Relaxed structures: HgPb2Sn

Hydrostatic pressure was applied to HgPb2Sn. The atoms and the lattice relaxed at each pressure.

HgPb2Sn (Cm), at 1.5 GPa, relaxed in PBEsol:
{"group": "Cm", "cell": {"a": 6.002, "b": 3.372, "c": 10.691, "beta": 98.82}, "sites": [["Hg", "2a", 0.2483, 0.5, 0.2438], ["Pb", "2a", 0.25, 0, 0.7574], ["Pb", "2a", 0.4988, 0, 0.4848], ["Sn", "2a", 0.003, 0, 0.0141]]}

HgPb2Sn (Cm), at 3 GPa, relaxed in PBEsol:
{"group": "Cm", "cell": {"a": 5.965, "b": 3.335, "c": 10.602, "beta": 98.55}, "sites": [["Hg", "2a", 0.2485, 0.5, 0.2438], ["Pb", "2a", 0.2493, 0, 0.7572], ["Pb", "2a", 0.4989, 0, 0.4849], ["Sn", "2a", 0.0033, 0, 0.0141]]}

HgPb2Sn (Cm), at 4.5 GPa, relaxed in PBEsol:
{"group": "Cm", "cell": {"a": 5.928, "b": 3.301, "c": 10.528, "beta": 98.34}, "sites": [["Hg", "2a", 0.2488, 0.5, 0.2439], ["Pb", "2a", 0.2488, 0, 0.7571], ["Pb", "2a", 0.4988, 0, 0.485], ["Sn", "2a", 0.0036, 0, 0.014]]}

HgPb2Sn (Cm), at 6 GPa, relaxed in PBEsol:
{"group": "Cm", "cell": {"a": 5.893, "b": 3.274, "c": 10.465, "beta": 98.19}, "sites": [["Hg", "2a", 0.2489, 0.5, 0.2439], ["Pb", "2a", 0.2486, 0, 0.7569], ["Pb", "2a", 0.4986, 0, 0.4852], ["Sn", "2a", 0.0039, 0, 0.0139]]}
